Relaxed structures: GeO2

In GeO2, every Ge atom was replaced by Si or Pb. Each began in the structure of GeO2, and the atoms and the lattice relaxed within its symmetry.

GeO2 (I41/amd), relaxed in r2SCAN+D3(BJ) (VASP):
{"group": "I4_1/amd", "origin": 2, "cell": {"a": 3.711, "c": 9.066}, "sites": [["Ge", "4b", 0, 0.25, 0.375], ["O", "8e", 0, 0.25, 0.1676]]}

SiO2 (I41/amd), relaxed in r2SCAN (VASP):
{"group": "I4_1/amd", "origin": 2, "cell": {"a": 3.488, "c": 8.427}, "sites": [["O", "8e", 0, 0.25, 0.1662], ["Si", "4b", 0, 0.25, 0.375]]}

SiO2 (I41/amd), relaxed in r2SCAN+D3(BJ) (VASP):
{"group": "I4_1/amd", "origin": 2, "cell": {"a": 3.481, "c": 8.398}, "sites": [["O", "8e", 0, 0.25, 0.1657], ["Si", "4b", 0, 0.25, 0.375]]}

PbO2 (I41/amd), relaxed in r2SCAN+D3(BJ) (VASP):
{"group": "I4_1/amd", "origin": 2, "cell": {"a": 4.248, "c": 10.683}, "sites": [["O", "8e", 0, 0.25, 0.1714], ["Pb", "4b", 0, 0.25, 0.375]]}

SiO2 (I41/amd), held on the lattice of GeO2, relaxed in r2SCAN (VASP):
{"group": "I4_1/amd", "origin": 2, "cell": {"a": 3.709, "c": 9.062}, "sites": [["O", "8e", 0, 0.25, 0.1756], ["Si", "4b", 0, 0.25, 0.375]]}

SiO2 (I41/amd), held on the lattice of GeO2, relaxed in PBEsol (VASP):
{"group": "I4_1/amd", "origin": 2, "cell": {"a": 3.722, "c": 9.107}, "sites": [["O", "8e", 0, 0.25, 0.176], ["Si", "4b", 0, 0.25, 0.375]]}

SiO2 (I41/amd), held on the lattice of GeO2, relaxed in LDA (GPAW):
{"group": "I4_1/amd", "origin": 2, "cell": {"a": 3.697, "c": 9.052}, "sites": [["O", "8e", 0, 0.25, 0.1756], ["Si", "4b", 0, 0.25, 0.375]]}

SiO2 (I41/amd), held on the lattice of GeO2, relaxed in r2SCAN+D3(BJ) (VASP):
{"group": "I4_1/amd", "origin": 2, "cell": {"a": 3.711, "c": 9.066}, "sites": [["O", "8e", 0, 0.25, 0.1757], ["Si", "4b", 0, 0.25, 0.375]]}
